Computed properties of HfTa2NbC4 (C2/m)

The starting structure is that of HfTaC2 (R-3m), with 1/2 of the Hf replaced by Nb in one ordered arrangement.

r2SCAN: meta-GGA DFT (our DFT code), gave the structure
PBEsol: plane-wave DFT (our DFT code), relaxed for itself
PET-OMat-S: machine-learned potential, relaxed for itself

Computing times, on virtual CPUs of a shared Intel Xeon (Granite Rapids) server
Method | k-points | One run
r2SCAN (our DFT code) | 12×12×7 | 2.1 min on 4 CPUs
r2SCAN (VASP) | 12×12×7 | not given
PBEsol (our DFT code) | 12×12×7 | 2.6 min on 2 CPUs
PET-OMat-S | n/a | under 1 s on 1 CPU
One run is the wall time to compute the 8-atom cell from scratch, at fixed geometry with those k-points, plus any analysis of its bands, orbitals and charges, which differs between methods.

The formation energy's elemental references include diamond-cubic C. The density of states is a broadened average over interpolated bands, and can be 20% or more from the value at the Fermi level itself.

The crystal is monoclinic (C2/m). Its primitive cell in fractional coordinates:
a, b, c = 5.524, 5.524, 5.518 Å; α, β, γ = 99.59°, 99.59°, 33.52°
C 0.128 0.128 0.3788
C 0.3713 0.3713 0.1266
C 0.6287 0.6287 0.8734
C 0.872 0.872 0.6212
Nb 0.5 0.5 0.5
Hf 0 0 0
Ta 0.7496 0.7496 0.2516
Ta 0.2504 0.2504 0.7484

Formation energy (eV/atom): r2SCAN gives −0.853, PBEsol gives −0.775, PET-OMat-S gives −0.732
Volume per atom (Å³): r2SCAN gives 11.44, PBEsol gives 11.24, PET-OMat-S gives 11.57
Bulk modulus (GPa): PBEsol gives 314, PET-OMat-S gives 284
Density of states at E_F (states/eV per atom): r2SCAN gives 0.29, PBEsol gives 0.30
Shear modulus (GPa): PBEsol gives 220, PET-OMat-S gives 182
Debye temperature from elasticity (K): PBEsol gives 615, PET-OMat-S gives 563
Highest phonon at Γ (cm⁻¹): PBEsol gives 689, PET-OMat-S gives 680

It has no band gap in r2SCAN, and the states at the Fermi level are mainly Ta d and Nb d.

At 0 K, PBEsol finds no imaginary vibration at the zone centre.